Monoclinic Mg3Cd4ZnTe8 from first principles

This crystal was built from Mg3Cd4HgSe8 (Pm; itself made from CdSe by substitution) by replacing Se by Te, then replacing Hg by Zn.

LDA: plane-wave DFT (VASP), gave the structure
HSE06@PBE: hybrid DFT (GPAW), at the LDA geometry
SevenNet-l3i5: machine-learned potential, relaxed for itself
PBE: plane-wave DFT (GPAW), at the LDA geometry

Computing times, on virtual CPUs of a shared server
Method | k-points | One run
LDA (VASP) | 3×5×2 | not given
PBE (GPAW) | 3×5×2 | 5 min on 2 CPUs
HSE06@PBE (GPAW) | 2×3×1 | 1.9 min on 4 CPUs
SevenNet-l3i5 | n/a | under 1 s on 1 CPU
One run is the wall time to compute the 16-atom cell from scratch, at fixed geometry with those k-points, plus any analysis of its bands, orbitals and charges, which differs between methods.

Spin-orbit coupling is left out of the properties listed below, though the crystal holds Te.

Band gap (eV): LDA gives 1.22, HSE06@PBE gives 2.17, PBE gives 1.42
Formation energy (eV/atom): LDA gives −0.531, SevenNet-l3i5 gives −0.620
Volume per atom (Å³): LDA gives 32.08, SevenNet-l3i5 gives 34.84
Bulk modulus (GPa): SevenNet-l3i5 gives 35
Harmonic-mean electron mass (m_e): LDA gives 0.107
Harmonic-mean hole mass (m_e): LDA gives 0.27

In LDA the gap is direct; the valence edge is mainly Te p; the conduction edge is mainly Te s, Cd s and Zn s.

At 0 K, SevenNet-l3i5 finds no imaginary vibration in a supercell of 64 atoms.

The crystal is monoclinic (Pm). Its primitive cell in extended XYZ format, in Å:
16
Lattice="-0.0008 7.753 0 0 0 4.4924 14.7388 0.0029 0" pbc="T T T"
Mg 3.67 6.475 2.246
Mg 7.374 1.308 2.246
Mg 11.072 6.473 2.246
Te 6.43 6.482 2.246
Te 2.622 1.276 2.246
Te 13.835 6.579 2.246
Te 10.128 1.294 2.246
Te 6.413 2.558 0
Te 2.769 5.196 0
Te 13.937 2.484 0
Te 10.176 5.166 0
Cd 3.628 2.568 0
Cd 7.389 5.156 0
Cd 11.151 2.563 0
Cd 14.729 5.178 0
Zn 0.003 1.293 2.246

Mg has 4 Te at 2.74 to 2.77 Å; Zn has 4 Te at 2.62 to 2.67 Å; Cd has 4 Te at 2.76 to 2.81 Å.